Relaxed structures: FeCo2Ge

Films of FeCo2Ge with (110) faces were cut to different thicknesses. Each has the bulk's composition, and bare surfaces. Indices refer to the conventional cell of the ordered crystal (Fm-3m). The in-plane lattice was held at the bulk's, and all atoms relaxed.

The (110) surface of FeCo2Ge (Fm-3m), 4.0 Å film, spin-polarized, relaxed in PBEsol (GPAW):
8
Lattice="4.0061 0 0 0 5.6655 0 0 0 14.9969" pbc="T T F"
Ge 2.003 0 6.366
Fe 2.003 2.833 6.464
Co 0 1.369 6.633
Co 0 4.296 6.633
Co 2.003 1.463 8.364
Co 2.003 4.202 8.364
Fe 0 0 8.533
Ge 0 2.833 8.631

The (110) surface of FeCo2Ge (Fm-3m), 6.0 Å film, spin-polarized, relaxed in PBEsol (GPAW):
12
Lattice="4.0061 0 0 0 5.6655 0 0 0 16.9937" pbc="T T F"
Ge 2.003 0 6.37
Fe 2.003 2.833 6.521
Co 0 1.396 6.6
Co 0 4.27 6.6
Fe 0 0 8.497
Co 2.003 1.401 8.497
Ge 0 2.833 8.497
Co 2.003 4.265 8.497
Co 0 1.396 10.393
Co 0 4.27 10.393
Fe 2.003 2.833 10.473
Ge 2.003 0 10.624

The (110) surface of FeCo2Ge (Fm-3m), 8.0 Å film, spin-polarized, relaxed in PBEsol (GPAW):
16
Lattice="4.0061 0 0 0 5.6655 0 0 0 18.9906" pbc="T T F"
Ge 2.003 0 6.343
Fe 2.003 2.833 6.506
Co 0 1.377 6.612
Co 0 4.288 6.612
Fe 0 0 8.517
Co 2.003 1.397 8.482
Ge 0 2.833 8.493
Co 2.003 4.268 8.482
Ge 2.003 0 10.497
Co 0 1.435 10.508
Fe 2.003 2.833 10.474
Co 0 4.23 10.508
Co 2.003 1.456 12.379
Co 2.003 4.21 12.379
Fe 0 0 12.484
Ge 0 2.833 12.647
